Relaxed structures: GaAl2Sb3

Films of GaAl2Sb3 with (010) faces were cut to different thicknesses. Each has the bulk's composition, and bare surfaces. Indices refer to the conventional cell of the ordered crystal (Imm2). On the cubic axes of the simpler crystal in which Al and Ga aren't told apart, (010) is of the type {110}. The in-plane lattice was held at the bulk's, and all atoms relaxed.

The (010) surface of GaAl2Sb3 (Imm2), 6.6 Å film, relaxed in PBE (VASP):
6
Lattice="4.4085 0 0 0 6.2186 0 0 0 17.4013" pbc="T T F"
Sb 2.204 1.594 6.234
Al 0 0.248 6.958
Ga 2.204 2.782 8.701
Sb 0 4.415 8.701
Al 0 0.248 10.443
Sb 2.204 1.594 11.167

The (010) surface of GaAl2Sb3 (Imm2), 13.2 Å film, relaxed in PBE (VASP):
12
Lattice="4.4085 0 0 0 6.2186 0 0 0 24.0062" pbc="T T F"
Sb 2.204 1.656 6.218
Al 0 0.372 7.037
Ga 2.204 2.966 8.593
Sb 0 4.533 8.736
Sb 2.204 1.46 10.853
Al 0 6.114 10.941
Al 2.204 3.005 13.065
Sb 0 4.57 13.153
Sb 2.204 1.424 15.27
Ga 0 6.075 15.413
Al 2.204 3.482 16.969
Sb 0 4.765 17.789

The (010) surface of GaAl2Sb3 (Imm2), 19.8 Å film, relaxed in PBE (VASP):
18
Lattice="4.4085 0 0 0 6.2186 0 0 0 30.611" pbc="T T F"
Sb 2.204 1.693 6.221
Al 0 0.405 7.029
Ga 2.204 2.995 8.601
Sb 0 4.564 8.722
Sb 2.204 1.497 10.869
Al 0 6.151 10.918
Al 2.204 3.039 13.091
Sb 0 4.594 13.117
Sb 2.204 1.488 15.306
Ga 0 6.158 15.306
Al 2.204 3.039 17.52
Sb 0 4.594 17.494
Sb 2.204 1.497 19.742
Al 0 6.151 19.693
Sb 0 4.564 21.889
Ga 2.204 2.995 22.01
Al 0 0.405 23.582
Sb 2.204 1.693 24.39
